Relaxed structures: CSi2

Films of CSi2 with (110) faces were cut to different thicknesses. Each has the bulk's composition, and bare surfaces. The in-plane lattice was held at the bulk's, and all atoms relaxed.

CSi2 (Imma), relaxed in PBEsol (GPAW):
{"group": "Imma", "cell": {"a": 2.581, "b": 11.663, "c": 4.836}, "sites": [["C", "4e", 0, 0.25, 0.6626], ["Si", "8h", 0, 0.1031, 0.4676]]}

The (110) surface of CSi2 (Imma), 3.8 Å film, relaxed in PBEsol (GPAW):
9
Lattice="6.443 0.014 0 -1.8252 4.4791 0 0 0 16.2894" pbc="T T F"
Si 1.063 0.447 6.216
Si -0.331 2.679 7.153
C 2.217 1.424 7.429
Si 4.1 1.508 7.86
C 1.42 2.513 8.145
Si -1.62 4.4 8.429
C 1.61 1.177 8.861
Si 2.556 3.856 9.136
Si 3.119 1.284 10.073

The (110) surface of CSi2 (Imma), 5.1 Å film, relaxed in PBEsol (GPAW):
12
Lattice="6.443 0.014 0 -1.8252 4.4791 0 0 0 17.5606" pbc="T T F"
Si 1.694 0.055 6.645
Si 0.384 2.122 6.68
C 2.898 1.176 7.592
Si 4.758 1.475 7.702
C 1.817 2.163 8.108
Si 2.182 4.044 8.665
Si -0.997 4.273 8.895
C 1.194 1.675 9.453
Si 4.696 2.377 9.858
C 0.113 2.662 9.969
Si 2.627 1.716 10.88
Si 1.317 3.783 10.916

The (110) surface of CSi2 (Imma), 6.4 Å film, relaxed in PBEsol (GPAW):
15
Lattice="6.443 0.014 0 -1.8252 4.4791 0 0 0 18.8319" pbc="T T F"
Si 1.404 0.426 6.482
Si 4.363 1.408 6.809
Si -0.013 2.701 7.212
C 2.627 1.663 7.313
C 1.788 2.533 8.202
Si 2.625 4.261 8.54
Si -1.299 4.479 8.71
C 1.473 1.614 9.416
Si 3.28 1.122 10.122
Si 5.243 2.716 10.292
C 0.607 2.051 10.63
C 0.614 0.843 11.519
Si 1.777 3.43 11.62
Si 4.169 3.94 12.023
Si 2.354 0.813 12.35

The (110) surface of CSi2 (Imma), 7.6 Å film, relaxed in PBEsol (GPAW):
18
Lattice="6.443 0.014 0 -1.8252 4.4791 0 0 0 20.1032" pbc="T T F"
Si 1.05 0.189 6.539
C 2.309 1.375 7.192
Si 4.14 1.186 7.262
Si -0.272 2.546 7.469
C 1.586 2.274 8.156
Si 2.738 3.792 8.505
Si -1.372 4.364 8.954
C 1.533 1.454 9.461
Si 3.455 1.179 9.758
Si -0.979 2.441 10.345
C 0.942 2.166 10.642
Si 2.022 3.735 11.149
Si 4.355 4.321 11.598
C 0.889 1.346 11.948
Si 2.747 1.074 12.634
Si 4.778 2.448 12.841
C 0.166 2.245 12.911
Si 1.425 3.431 13.565
